Trigonal Ga2B2N3Sb from first principles

Ga2B2N3Sb was derived from Ga2B2N3As (P3m1; itself made from BN by substitution) by replacing As by Sb.

VASP relaxed the cell in r2SCAN+rVV10, with PBE PAW potentials (B, N, Ga_d, Sb), a 520 eV cutoff, Gaussian smearing of 0.1 eV.

Computing times, on virtual CPUs of a shared Intel Xeon server
Method | k-points | One run
r2SCAN+rVV10 (VASP) | 17×17×2 | 3.8 min on 2 CPUs
r2SCAN (VASP) | 17×17×2 | 16 min on 1 CPU
rMGGAC (VASP) | 17×17×2 | 18 min on 2 CPUs
HSE06 (VASP) | 14×14×2 | 15 min on 16 CPUs
One run is the wall time to compute the 8-atom cell from scratch, at fixed geometry with those k-points, plus any analysis of its bands, orbitals and charges, which differs between methods. HSE06 (VASP) takes its exact exchange from every second k-point along each axis.

A machine-learned potential finds that this structure, once disturbed, distorts and gains at least 533 meV per atom. The density of states is a broadened average over interpolated bands, and can be 20% or more from the value at the Fermi level itself.

The crystal is trigonal, P3m1 (No. 156), with a = 2.709 Å, c = 17.061 Å. Its sites are B 1b (1/3, 2/3, 0.8315), 1b (1/3, 2/3, 0.6367); N 1c (2/3, 1/3, 0.3409), 1a (0, 0, 0.6372), 1c (2/3, 1/3, 0.8315); Ga 1b (1/3, 2/3, 0.4273), 1b (1/3, 2/3, 0.0430); Sb 1a (0, 0, 0.2519).

Formation energy (eV/atom): r2SCAN+rVV10 gives −0.050
Volume per atom (Å³): r2SCAN+rVV10 gives 13.56
Density of states at E_F (states/eV per atom): r2SCAN+rVV10 gives 0.17

It has no band gap in r2SCAN+rVV10. It has none in HSE06 either.